Relaxed structures: BaSrPb2O6

In BaSrPb2O6, a fraction x of the Pb atoms was replaced by Ti. Every composition used one cell of 10 atoms with 2 of these sites, and the atoms and the lattice relaxed.

BaSrPb2O6 (Imm2), relaxed in PBEsol (GPAW):
{"group": "Imm2", "cell": {"a": 5.977, "b": 8.431, "c": 6.035}, "sites": [["Ba", "2a", 0, 0, 0.0063], ["O", "2a", 0, 0, 0.5743], ["O", "2b", 0, 0.5, 0.3992], ["O", "8e", 0.239, 0.3013, 0.7606], ["Pb", "4d", 0, 0.2507, 0.4984], ["Sr", "2b", 0, 0.5, 0.9812]]}
